Relaxed structures: TiW

A uniaxial stress strained TiW along [111]. Positive strain is tensile. The atoms and the rest of the lattice relaxed, so that the only stress is the imposed one.

TiW (Pm-3m), relaxed in RPBE (GPAW):
{"group": "Pm-3m", "cell": {"a": 3.199}, "sites": [["Ti", "1a", 0, 0, 0], ["W", "1b", 0.5, 0.5, 0.5]]}

TiW (Pm-3m), -2.4% uniaxial strain along [111], relaxed in PBE (VASP):
{"group": "R-3m", "cell": {"a": 4.537, "c": 5.372}, "sites": [["Ti", "3a", 0, 0, 0], ["W", "3b", 0, 0, 0.5]]}

TiW (Pm-3m), -2.4% uniaxial strain along [111], relaxed in RPBE (GPAW):
{"group": "R-3m", "cell": {"a": 4.567, "c": 5.407}, "sites": [["Ti", "3a", 0, 0, 0], ["W", "3b", 0, 0, 0.5]]}

TiW (Pm-3m), -2.4% uniaxial strain along [111], relaxed in r2SCAN (VASP):
{"group": "R-3m", "cell": {"a": 4.525, "c": 5.358}, "sites": [["Ti", "3a", 0, 0, 0], ["W", "3b", 0, 0, 0.5]]}

TiW (Pm-3m), -2.4% uniaxial strain along [111], relaxed in PBEsol (SIESTA):
{"group": "R-3m", "cell": {"a": 4.493, "c": 5.32}, "sites": [["Ti", "3a", 0, 0, 0], ["W", "3b", 0, 0, 0.5]]}

TiW (Pm-3m), -1.2% uniaxial strain along [111], relaxed in PBE (VASP):
{"group": "R-3m", "cell": {"a": 4.515, "c": 5.438}, "sites": [["Ti", "3a", 0, 0, 0], ["W", "3b", 0, 0, 0.5]]}

TiW (Pm-3m), -1.2% uniaxial strain along [111], relaxed in RPBE (GPAW):
{"group": "R-3m", "cell": {"a": 4.544, "c": 5.474}, "sites": [["Ti", "3a", 0, 0, 0], ["W", "3b", 0, 0, 0.5]]}

TiW (Pm-3m), -1.2% uniaxial strain along [111], relaxed in r2SCAN (VASP):
{"group": "R-3m", "cell": {"a": 4.503, "c": 5.423}, "sites": [["Ti", "3a", 0, 0, 0], ["W", "3b", 0, 0, 0.5]]}

TiW (Pm-3m), -1.2% uniaxial strain along [111], relaxed in PBEsol (SIESTA):
{"group": "R-3m", "cell": {"a": 4.471, "c": 5.385}, "sites": [["Ti", "3a", 0, 0, 0], ["W", "3b", 0, 0, 0.5]]}

TiW (Pm-3m), +1.2% uniaxial strain along [111], relaxed in PBE (VASP):
{"group": "R-3m", "cell": {"a": 4.475, "c": 5.57}, "sites": [["Ti", "3a", 0, 0, 0], ["W", "3b", 0, 0, 0.5]]}

TiW (Pm-3m), +1.2% uniaxial strain along [111], relaxed in RPBE (GPAW):
{"group": "R-3m", "cell": {"a": 4.504, "c": 5.607}, "sites": [["Ti", "3a", 0, 0, 0], ["W", "3b", 0, 0, 0.5]]}

TiW (Pm-3m), +1.2% uniaxial strain along [111], relaxed in r2SCAN (VASP):
{"group": "R-3m", "cell": {"a": 4.463, "c": 5.555}, "sites": [["Ti", "3a", 0, 0, 0], ["W", "3b", 0, 0, 0.5]]}

TiW (Pm-3m), +1.2% uniaxial strain along [111], relaxed in PBEsol (SIESTA):
{"group": "R-3m", "cell": {"a": 4.429, "c": 5.516}, "sites": [["Ti", "3a", 0, 0, 0], ["W", "3b", 0, 0, 0.5]]}

TiW (Pm-3m), +2.4% uniaxial strain along [111], relaxed in PBE (VASP):
{"group": "R-3m", "cell": {"a": 4.456, "c": 5.637}, "sites": [["Ti", "3a", 0, 0, 0], ["W", "3b", 0, 0, 0.5]]}

TiW (Pm-3m), +2.4% uniaxial strain along [111], relaxed in RPBE (GPAW):
{"group": "R-3m", "cell": {"a": 4.486, "c": 5.673}, "sites": [["Ti", "3a", 0, 0, 0], ["W", "3b", 0, 0, 0.5]]}

TiW (Pm-3m), +2.4% uniaxial strain along [111], relaxed in r2SCAN (VASP):
{"group": "R-3m", "cell": {"a": 4.444, "c": 5.621}, "sites": [["Ti", "3a", 0, 0, 0], ["W", "3b", 0, 0, 0.5]]}

TiW (Pm-3m), +2.4% uniaxial strain along [111], relaxed in PBEsol (SIESTA):
{"group": "R-3m", "cell": {"a": 4.41, "c": 5.582}, "sites": [["Ti", "3a", 0, 0, 0], ["W", "3b", 0, 0, 0.5]]}

TiW (Pm-3m), +2.4% uniaxial strain along [111], other dimensions held, relaxed in PBE (VASP):
{"group": "R-3m", "cell": {"a": 4.494, "c": 5.637}, "sites": [["Ti", "3a", 0, 0, 0], ["W", "3b", 0, 0, 0.5]]}

TiW (Pm-3m), +2.4% uniaxial strain along [111], other dimensions held, relaxed in RPBE (GPAW):
{"group": "R-3m", "cell": {"a": 4.524, "c": 5.673}, "sites": [["Ti", "3a", 0, 0, 0], ["W", "3b", 0, 0, 0.5]]}

TiW (Pm-3m), +2.4% uniaxial strain along [111], other dimensions held, relaxed in r2SCAN (VASP):
{"group": "R-3m", "cell": {"a": 4.482, "c": 5.621}, "sites": [["Ti", "3a", 0, 0, 0], ["W", "3b", 0, 0, 0.5]]}

TiW (Pm-3m), +2.4% uniaxial strain along [111], other dimensions held, relaxed in PBEsol (SIESTA):
{"group": "R-3m", "cell": {"a": 4.451, "c": 5.582}, "sites": [["Ti", "3a", 0, 0, 0], ["W", "3b", 0, 0, 0.5]]}
